Relaxed structures: TiNb5C3

One point defect at a time was put into TiNb5C3: C vacancy; Ti vacancy; Nb vacancy (site 3 of 3). The perfect cell has 36 atoms. Its lattice was held, and the atoms relaxed.

A neutral C vacancy in TiNb5C3 (R3), 36-atom cell, relaxed in r2SCAN:
35
Lattice="-5.3986 -3.1169 4.9643 -5.3986 3.1169 -4.9643 0 -6.2338 -4.9643" pbc="T T T"
Ti -5.401 -3.108 -8.735
Nb -4.52 -4.669 -6.209
Nb -7.208 -3.127 -6.248
Nb -4.467 -1.558 -6.243
C -9.002 -6.227 -4.954
C -3.606 -6.235 -4.954
C -8.99 -3.109 -4.964
C -3.594 -3.115 -4.964
C -6.294 1.55 -4.958
C -6.299 -4.673 -4.946
C -3.599 -0.009 -4.945
Ti -2.713 -1.563 -3.759
Ti -5.393 -6.238 -3.748
Nb -8.097 -4.66 -3.73
Nb -2.685 -4.684 -3.749
Ti -8.157 -1.563 -3.695
Nb -5.361 0.044 -3.667
Nb -5.347 -3.169 -3.645
Nb -4.502 -7.798 -1.252
Nb -7.191 -6.221 -1.255
Nb -1.839 -3.091 -1.297
Nb -1.804 -0.006 -1.257
Nb -4.482 -4.672 -1.245
Nb -7.201 -3.112 -1.232
Nb -9.907 -1.572 -1.233
Nb -4.515 -1.55 -1.23
Nb -7.195 -0.01 -1.235
C -6.297 -7.8 -0.01
C -6.304 -4.673 0.009
C -3.595 -3.122 0.015
C -6.296 -1.552 0.022
Nb -5.41 -6.239 1.24
Nb -5.403 -3.122 1.243
Nb -2.68 -1.568 1.245
Nb -8.091 -1.548 1.253

A neutral C vacancy in TiNb5C3 (R3), 36-atom cell, relaxed in PBEsol:
35
Lattice="-5.3565 -3.0926 4.9277 -5.3565 3.0926 -4.9277 0 -6.1852 -4.9277" pbc="T T T"
Ti -5.36 -3.087 -8.671
Nb -4.483 -4.634 -6.164
Nb -7.146 -3.098 -6.196
Nb -4.44 -1.546 -6.194
C -8.933 -6.18 -4.916
C -3.578 -6.185 -4.917
C -6.251 -4.637 -4.91
C -8.92 -3.083 -4.928
C -3.567 -3.09 -4.927
C -3.571 -0.012 -4.909
C -6.244 1.538 -4.921
Ti -5.351 -6.185 -3.723
Nb -8.035 -4.624 -3.7
Nb -2.665 -4.644 -3.721
Ti -8.086 -1.55 -3.675
Ti -2.691 -1.552 -3.728
Nb -5.313 -3.135 -3.628
Nb -5.329 0.033 -3.649
Nb -1.818 -3.072 -1.281
Nb -4.463 -7.735 -1.24
Nb -7.138 -6.173 -1.243
Nb -4.449 -4.633 -1.237
Nb -7.146 -3.087 -1.222
Nb -9.829 -1.56 -1.224
Nb -4.476 -1.54 -1.22
Nb -7.137 -0.008 -1.225
Nb -1.788 -0.009 -1.243
C -6.246 -7.74 -0.01
C -6.257 -4.637 0.01
C -3.565 -3.099 0.015
C -6.246 -1.538 0.022
Nb -5.365 -6.19 1.228
Nb -5.359 -3.097 1.231
Nb -2.66 -1.554 1.239
Nb -8.032 -1.54 1.241

A neutral Ti vacancy in TiNb5C3 (R3), 36-atom cell, relaxed in r2SCAN:
{"group": "R3", "cell": {"a": 10.797, "c": 14.893}, "sites": [["C", "9b", 0.0003, 0.8322, 0.3349], ["C", "9b", 0.0003, 0.3354, 0.6677], ["C", "9b", 0.0006, 0.8341, 0.6677], ["C", "9b", 0.1615, 0.6672, 0.6647], ["Nb", "3a", 0, 0, 0.4194], ["Nb", "3a", 0, 0, 0.7501], ["Nb", "9b", 0.0004, 0.1618, 0.9195], ["Nb", "9b", 0.003, 0.5044, 0.7485], ["Nb", "9b", 0.0038, 0.6694, 0.2473], ["Nb", "9b", 0.1649, 0.4981, 0.2498], ["Nb", "9b", 0.1652, 0.4983, 0.9179], ["Nb", "9b", 0.1663, 0.8307, 0.7498], ["Ti", "9b", 0, 0.4995, 0.0817]]}

A neutral Ti vacancy in TiNb5C3 (R3), 36-atom cell, relaxed in PBEsol:
{"group": "R3", "cell": {"a": 10.713, "c": 14.783}, "sites": [["C", "9b", 0.0002, 0.3353, 0.6678], ["C", "9b", 0.0004, 0.8339, 0.6678], ["C", "9b", 0.0005, 0.8322, 0.3346], ["C", "9b", 0.1628, 0.6672, 0.6654], ["Nb", "3a", 0, 0, 0.4185], ["Nb", "3a", 0, 0, 0.7501], ["Nb", "9b", 0.0005, 0.1623, 0.9191], ["Nb", "9b", 0.003, 0.5044, 0.7487], ["Nb", "9b", 0.0037, 0.6691, 0.2477], ["Nb", "9b", 0.1649, 0.4981, 0.25], ["Nb", "9b", 0.1655, 0.4984, 0.9175], ["Nb", "9b", 0.1668, 0.8309, 0.7499], ["Ti", "9b", 0.166, 0.3334, 0.4148]]}

A neutral Nb vacancy (site 3 of 3) in TiNb5C3 (R3), 36-atom cell, relaxed in r2SCAN:
{"group": "R3", "cell": {"a": 10.797, "c": 14.893}, "sites": [["C", "9b", 0.0005, 0.8337, 0.3336], ["C", "9b", 0.0008, 0.8329, 0.0018], ["C", "9b", 0.0016, 0.3365, 0.3346], ["C", "9b", 0.1613, 0.6681, 0.332], ["Nb", "3a", 0, 0, 0.4172], ["Nb", "9b", 0.0005, 0.1616, 0.5872], ["Nb", "9b", 0.0015, 0.1684, 0.2494], ["Nb", "9b", 0.0027, 0.6685, 0.914], ["Nb", "9b", 0.0031, 0.5056, 0.4161], ["Nb", "9b", 0.1659, 0.334, 0.083], ["Nb", "9b", 0.1674, 0.0018, 0.9178], ["Ti", "3a", 0, 0, 0.0835], ["Ti", "9b", 0.166, 0.8307, 0.4138]]}

A neutral Nb vacancy (site 3 of 3) in TiNb5C3 (R3), 36-atom cell, relaxed in PBEsol:
{"group": "R3", "cell": {"a": 10.713, "c": 14.783}, "sites": [["C", "9b", 0.0007, 0.8331, 0.0014], ["C", "9b", 0.0008, 0.8337, 0.3338], ["C", "9b", 0.0014, 0.3316, 0.6679], ["C", "9b", 0.1627, 0.6682, 0.3326], ["Nb", "3a", 0, 0, 0.4171], ["Nb", "9b", 0.0007, 0.1619, 0.5866], ["Nb", "9b", 0.0013, 0.1684, 0.2497], ["Nb", "9b", 0.0028, 0.6683, 0.9145], ["Nb", "9b", 0.0036, 0.5057, 0.4161], ["Nb", "9b", 0.166, 0.3342, 0.0829], ["Nb", "9b", 0.1675, 0.499, 0.5841], ["Ti", "3a", 0, 0, 0.0827], ["Ti", "9b", 0.1666, 0.831, 0.4139]]}
